Computed properties of MgRhCuZn (Pmmm)

The starting structure is a calculated one from the Alexandria database (agm005184379).

How was it computed?
The geometry is from r2SCAN (our DFT code, 500 eV cutoff) under symmetry constraints. Values from PBEsol (our DFT code) follow a separate relaxation.

Computing times, on virtual CPUs of a shared AMD EPYC server
Method | k-points | One run
r2SCAN (our DFT code) | 10×9×9 | 48 s on 1 CPU
PBEsol (our DFT code) | 10×9×9 | 30 s on 1 CPU
r2SCAN+SOC (our DFT code) | 10×9×9 | 83 s on 1 CPU
r2SCAN-L (VASP) | 10×9×9 | not given
HSE06 (our DFT code) | 8×7×7 | 44 s on 2 CPUs
PBEsol+DMFT (w2dynamics) | 14×12×12 | not given
One run is the wall time to compute the 4-atom cell from scratch, at fixed geometry with those k-points, plus any analysis of its bands, orbitals and charges, which differs between methods. DMFT's k-points and times are for primitive cells, which can have fewer atoms, and one run covers its bands and all the iterations of its loop.

The plasma energy is the unscreened one, from the bands' slopes on the Fermi surface, which was sampled on a fine grid of its own, and not on the k-mesh. It is not the plasmon's energy, which is shifted by transitions between bands. Among metals that have been measured, Drude fits to optical data mostly come within 10% of such values for simple and noble metals. They are up to about 40% lower for transition metals and their compounds, and lower still for strongly correlated ones. The mean over directions is a root mean square. The resistivity is only the part that phonons cause in a perfect, ordered crystal, by the Boltzmann equation with harmonic phonons and no thermal expansion. In tests, half of 74 compounds measured 1.1 to 2 times r2SCAN's value, or 1.2 to 2.1 times PBEsol's, in part from their defects. A quarter measured more, carbides often several times as much, and a few about a third less than was computed. The mean over directions is the inverse of the mean conductivity, and is near a polycrystal's value.

What does the calculation predict?
Property | r2SCAN | PBEsol
Formation energy (eV/atom) | −0.346 | −0.314
Volume per atom (Å³) | 13.68 | 13.54
Resistivity from phonons at 300 K (mean over directions), in μΩ cm | 9.33 | 8.67
Drude plasma energy (mean over directions), in eV | 5.66 | 5.59

It has no band gap in r2SCAN. It has none in HSE06 either. The machine-learned potential SevenNet-0 has no result, as it relaxes the crystal to another structure. Dynamical mean-field theory (PBEsol+DMFT in w2dynamics; U = 4.5 eV and J = 0.67 eV on Rh d) describes the paramagnet at 600 K. Such results depend on U and J. The paramagnet is a Fermi liquid. It has a mass enhancement of 1.0 and no large unscreened d moment.

What is known of its stability?
At 0 K, r2SCAN finds no imaginary vibration in a supercell of 144 atoms.

Where are the atoms?
The crystal is orthorhombic (Pmmm). Its primitive cell in POSCAR format:
MgRhCuZn
1.0
3.5293 0 0
0 3.9286 0
0 0 3.9464
Mg Cu Zn Rh
1 1 1 1
Direct
0 0 0
0.5 0.5 0
0 0.5 0.5
0.5 0 0.5